Computed properties of Sc6AsS4 (Cmcm)

The starting structure is a calculated one from the Alexandria database (agm006078990).

Structure relaxed by PBEsol in a DFT program. Also run on that structure: the hybrid HSE06. Relaxed separately: the machine-learned potential SevenNet-l3i5 and r2SCAN.

Computing times, on virtual CPUs of a shared AMD EPYC server
Method | k-points | One run
PBEsol | 9×9×2 | 73 s on 2 CPUs
r2SCAN | 9×9×2 | 61 s on 2 CPUs
HSE06 | 9×9×2 | 1.7 min on 16 CPUs
HSEsol | 9×9×2 | 73 s on 16 CPUs
SevenNet-l3i5 | n/a | under 1 s on 1 CPU
One run is the wall time to compute the 22-atom cell from scratch, at fixed geometry with those k-points, plus any analysis of its bands, orbitals and charges, which differs between methods.

The formation energy's elemental references include the S8 molecule. HSE06 tends to make a metal's bands too wide and its moments too large, so a GGA is often nearer to measurement. The density of states is a broadened average over interpolated bands, and can be 20% or more from the value at the Fermi level itself.

data_Sc6AsS4
_symmetry_space_group_name_H-M 'Cmcm'
_symmetry_Int_Tables_number 63
_cell_length_a 3.646
_cell_length_b 11.884
_cell_length_c 18.227
_cell_angle_alpha 90
_cell_angle_beta 90
_cell_angle_gamma 90
loop_
_atom_site_label
_atom_site_fract_x
_atom_site_fract_y
_atom_site_fract_z
S1 0 0.0862 0.6261
S2 0 0.6406 0.0402
Sc1 0 0 0
Sc2 0 0.1674 0.75
Sc3 0 0.2751 0.0898
Sc4 0 0.5502 0.1637
As1 0 0.1695 0.25

Property | PBEsol | HSE06 | SevenNet-l3i5 | r2SCAN
Formation energy (eV/atom) | −1.761 | n/a | −1.631 | −1.869
Volume per atom (Å³) | 17.95 | n/a | 18.97 | 18.57
Density of states within 0.4 eV of E_F (states/eV per atom) | 0.61 | 0.45 | n/a | 0.59
Highest phonon at Γ (cm⁻¹) | 401 | n/a | 369 | 393

It has no band gap in PBEsol, and the states at the Fermi level are mainly Sc d. It has none in HSE06 or HSEsol either.

At 0 K, PBEsol finds it unstable, with imaginary vibration at the zone centre (down to 53i cm⁻¹).